Relaxed structures: AuZnGe

In AuZnGe, every Au atom was replaced by Li, Cu or Ag. Each began in the structure of AuZnGe, and the atoms and the lattice relaxed within its symmetry.

AuZnGe (F-43m), relaxed in AM05 (VASP):
{"group": "F-43m", "cell": {"a": 6.05}, "sites": [["Au", "4a", 0, 0, 0], ["Ge", "4d", 0.25, 0.25, 0.75], ["Zn", "4c", 0.25, 0.25, 0.25]]}

AuZnGe (F-43m), relaxed in vdW-DF3-opt1 (Quantum ESPRESSO):
{"group": "F-43m", "cell": {"a": 6.076}, "sites": [["Au", "4a", 0, 0, 0], ["Ge", "4d", 0.25, 0.25, 0.75], ["Zn", "4c", 0.25, 0.25, 0.25]]}

AuZnGe (F-43m), relaxed in r2SCAN+SOC (our DFT code):
{"group": "F-43m", "cell": {"a": 6.062}, "sites": [["Au", "4a", 0, 0, 0], ["Ge", "4d", 0.25, 0.25, 0.75], ["Zn", "4c", 0.25, 0.25, 0.25]]}

AuZnGe (F-43m), relaxed in rev-vdW-DF2 (CP2K):
{"group": "F-43m", "cell": {"a": 6.155}, "sites": [["Au", "4a", 0, 0, 0], ["Ge", "4d", 0.25, 0.25, 0.75], ["Zn", "4c", 0.25, 0.25, 0.25]]}

LiZnGe (F-43m), unstable to distortion according to a learned potential, relaxed in PBEsol (our DFT code):
{"group": "F-43m", "cell": {"a": 5.752}, "sites": [["Ge", "4d", 0.25, 0.25, 0.75], ["Li", "4a", 0, 0, 0], ["Zn", "4c", 0.25, 0.25, 0.25]]}

LiZnGe (F-43m), unstable to distortion according to a learned potential, relaxed in AM05 (VASP):
{"group": "F-43m", "cell": {"a": 5.776}, "sites": [["Ge", "4d", 0.25, 0.25, 0.75], ["Li", "4a", 0, 0, 0], ["Zn", "4c", 0.25, 0.25, 0.25]]}

LiZnGe (F-43m), unstable to distortion according to a learned potential, relaxed in vdW-DF3-opt1 (Quantum ESPRESSO):
{"group": "F-43m", "cell": {"a": 5.767}, "sites": [["Ge", "4d", 0.25, 0.25, 0.75], ["Li", "4a", 0, 0, 0], ["Zn", "4c", 0.25, 0.25, 0.25]]}

LiZnGe (F-43m), unstable to distortion according to a learned potential, relaxed in r2SCAN+SOC (our DFT code):
{"group": "F-43m", "cell": {"a": 5.786}, "sites": [["Ge", "4d", 0.25, 0.25, 0.75], ["Li", "4a", 0, 0, 0], ["Zn", "4c", 0.25, 0.25, 0.25]]}

LiZnGe (F-43m), unstable to distortion according to a learned potential, relaxed in HSE06 (our DFT code):
{"group": "F-43m", "cell": {"a": 5.837}, "sites": [["Ge", "4d", 0.25, 0.25, 0.75], ["Li", "4a", 0, 0, 0], ["Zn", "4c", 0.25, 0.25, 0.25]]}

LiZnGe (F-43m), unstable to distortion according to a learned potential, relaxed in rev-vdW-DF2 (CP2K):
{"group": "F-43m", "cell": {"a": 5.902}, "sites": [["Ge", "4d", 0.25, 0.25, 0.75], ["Li", "4a", 0, 0, 0], ["Zn", "4c", 0.25, 0.25, 0.25]]}

CuZnGe (F-43m), relaxed in PBEsol (our DFT code):
{"group": "F-43m", "cell": {"a": 5.693}, "sites": [["Cu", "4a", 0, 0, 0], ["Ge", "4d", 0.25, 0.25, 0.75], ["Zn", "4c", 0.25, 0.25, 0.25]]}

CuZnGe (F-43m), relaxed in AM05 (VASP):
{"group": "F-43m", "cell": {"a": 5.701}, "sites": [["Cu", "4a", 0, 0, 0], ["Ge", "4d", 0.25, 0.25, 0.75], ["Zn", "4c", 0.25, 0.25, 0.25]]}

CuZnGe (F-43m), relaxed in vdW-DF3-opt1 (Quantum ESPRESSO):
{"group": "F-43m", "cell": {"a": 5.7}, "sites": [["Cu", "4a", 0, 0, 0], ["Ge", "4d", 0.25, 0.25, 0.75], ["Zn", "4c", 0.25, 0.25, 0.25]]}

CuZnGe (F-43m), relaxed in r2SCAN+SOC (our DFT code):
{"group": "F-43m", "cell": {"a": 5.713}, "sites": [["Cu", "4a", 0, 0, 0], ["Ge", "4d", 0.25, 0.25, 0.75], ["Zn", "4c", 0.25, 0.25, 0.25]]}

CuZnGe (F-43m), relaxed in HSE06 (our DFT code):
{"group": "F-43m", "cell": {"a": 5.764}, "sites": [["Cu", "4a", 0, 0, 0], ["Ge", "4d", 0.25, 0.25, 0.75], ["Zn", "4c", 0.25, 0.25, 0.25]]}

CuZnGe (F-43m), relaxed in rev-vdW-DF2 (CP2K):
{"group": "F-43m", "cell": {"a": 5.821}, "sites": [["Cu", "4a", 0, 0, 0], ["Ge", "4d", 0.25, 0.25, 0.75], ["Zn", "4c", 0.25, 0.25, 0.25]]}

AgZnGe (F-43m), relaxed in PBEsol (our DFT code):
{"group": "F-43m", "cell": {"a": 6.052}, "sites": [["Ag", "4a", 0, 0, 0], ["Ge", "4d", 0.25, 0.25, 0.75], ["Zn", "4c", 0.25, 0.25, 0.25]]}

AgZnGe (F-43m), relaxed in AM05 (VASP):
{"group": "F-43m", "cell": {"a": 6.054}, "sites": [["Ag", "4a", 0, 0, 0], ["Ge", "4d", 0.25, 0.25, 0.75], ["Zn", "4c", 0.25, 0.25, 0.25]]}

AgZnGe (F-43m), relaxed in vdW-DF3-opt1 (Quantum ESPRESSO):
{"group": "F-43m", "cell": {"a": 6.08}, "sites": [["Ag", "4a", 0, 0, 0], ["Ge", "4d", 0.25, 0.25, 0.75], ["Zn", "4c", 0.25, 0.25, 0.25]]}

AgZnGe (F-43m), relaxed in r2SCAN+SOC (our DFT code):
{"group": "F-43m", "cell": {"a": 6.084}, "sites": [["Ag", "4a", 0, 0, 0], ["Ge", "4d", 0.25, 0.25, 0.75], ["Zn", "4c", 0.25, 0.25, 0.25]]}

AgZnGe (F-43m), relaxed in HSE06 (our DFT code):
{"group": "F-43m", "cell": {"a": 6.13}, "sites": [["Ag", "4a", 0, 0, 0], ["Ge", "4d", 0.25, 0.25, 0.75], ["Zn", "4c", 0.25, 0.25, 0.25]]}

AgZnGe (F-43m), relaxed in rev-vdW-DF2 (CP2K):
{"group": "F-43m", "cell": {"a": 6.191}, "sites": [["Ag", "4a", 0, 0, 0], ["Ge", "4d", 0.25, 0.25, 0.75], ["Zn", "4c", 0.25, 0.25, 0.25]]}

CuZnGe (F-43m), held on the lattice of AuZnGe, relaxed in r2SCAN (our DFT code):
{"group": "F-43m", "cell": {"a": 6.077}, "sites": [["Cu", "4a", 0, 0, 0], ["Ge", "4d", 0.25, 0.25, 0.75], ["Zn", "4c", 0.25, 0.25, 0.25]]}

CuZnGe (F-43m), held on the lattice of AuZnGe, relaxed in PBEsol (our DFT code):
{"group": "F-43m", "cell": {"a": 6.051}, "sites": [["Cu", "4a", 0, 0, 0], ["Ge", "4d", 0.25, 0.25, 0.75], ["Zn", "4c", 0.25, 0.25, 0.25]]}

CuZnGe (F-43m), held on the lattice of AuZnGe, relaxed in AM05 (VASP):
{"group": "F-43m", "cell": {"a": 6.05}, "sites": [["Cu", "4a", 0, 0, 0], ["Ge", "4d", 0.25, 0.25, 0.75], ["Zn", "4c", 0.25, 0.25, 0.25]]}

CuZnGe (F-43m), held on the lattice of AuZnGe, relaxed in vdW-DF3-opt1 (Quantum ESPRESSO):
{"group": "F-43m", "cell": {"a": 6.076}, "sites": [["Cu", "4a", 0, 0, 0], ["Ge", "4d", 0.25, 0.25, 0.75], ["Zn", "4c", 0.25, 0.25, 0.25]]}

CuZnGe (F-43m), held on the lattice of AuZnGe, relaxed in r2SCAN+SOC (our DFT code):
{"group": "F-43m", "cell": {"a": 6.062}, "sites": [["Cu", "4a", 0, 0, 0], ["Ge", "4d", 0.25, 0.25, 0.75], ["Zn", "4c", 0.25, 0.25, 0.25]]}

CuZnGe (F-43m), held on the lattice of AuZnGe, relaxed in HSE06 (our DFT code):
{"group": "F-43m", "cell": {"a": 6.101}, "sites": [["Cu", "4a", 0, 0, 0], ["Ge", "4d", 0.25, 0.25, 0.75], ["Zn", "4c", 0.25, 0.25, 0.25]]}

CuZnGe (F-43m), held on the lattice of AuZnGe, relaxed in rev-vdW-DF2 (CP2K):
{"group": "F-43m", "cell": {"a": 6.155}, "sites": [["Cu", "4a", 0, 0, 0], ["Ge", "4d", 0.25, 0.25, 0.75], ["Zn", "4c", 0.25, 0.25, 0.25]]}
